Li2RbPSeS3 (Cm)

Li2RbPSeS3 was modelled from Na2TlPS4 (I-42m) by replacing Tl by Rb, then replacing Na by Li, then replacing 25% of the S by Se in an ordered pattern.

Method
The geometry is from r2SCAN (our DFT code, 500 eV cutoff) under symmetry constraints. Single-point runs followed with the hybrid HSE06 (VASP). Values from PBEsol (our DFT code) follow a separate relaxation.

Computing times, on virtual CPUs of a shared AMD EPYC server
Method | k-points | One run
r2SCAN (our DFT code) | 5×5×5 | 86 s on 1 CPU
PBEsol (our DFT code) | 5×5×5 | 43 s on 1 CPU
r2SCAN+D4 (our DFT code) | 5×5×5 | 37 s on 1 CPU
TASK (VASP) | 5×5×5 | not given
HSE06 (VASP) | 3×3×3 | not given
One run is the wall time to compute the 8-atom cell from scratch, at fixed geometry with those k-points, plus any analysis of its bands, orbitals and charges, which differs between methods.

The formation energy's elemental references include orthorhombic P and the S8 molecule.

Structure
data_Li2RbPSeS3
_symmetry_space_group_name_H-M 'Cm'
_symmetry_Int_Tables_number 8
_cell_length_a 8.4
_cell_length_b 9.345
_cell_length_c 6.269
_cell_angle_alpha 90
_cell_angle_beta 130.48
_cell_angle_gamma 90
loop_
_atom_site_label
_atom_site_fract_x
_atom_site_fract_y
_atom_site_fract_z
Li1 0.4914 0.242 0.5005
P1 0.5124 0 0.013
Se1 0.1787 0 0.6262
S1 0.1518 0.3202 0.0121
S2 0.5331 0 0.358
Rb1 0.9894 0 0.9778

Properties
Property | r2SCAN | HSE06 | PBEsol
Band gap (eV) | 2.55 | 3.26 | 2.00
Formation energy (eV/atom) | −1.089 | n/a | −0.944
Volume per atom (Å³) | 23.39 | n/a | 22.62
Mean static permittivity | 7.3 | n/a | 7.7
Bulk modulus (GPa) | n/a | n/a | 29
Harmonic-mean electron mass (m_e) | 0.647 | n/a | 0.605

In r2SCAN the gap is direct; the valence edge is mainly S p and Se p; the conduction edge is mainly S p and P s.

Stability
At 0 K, r2SCAN finds no imaginary vibration at the zone centre.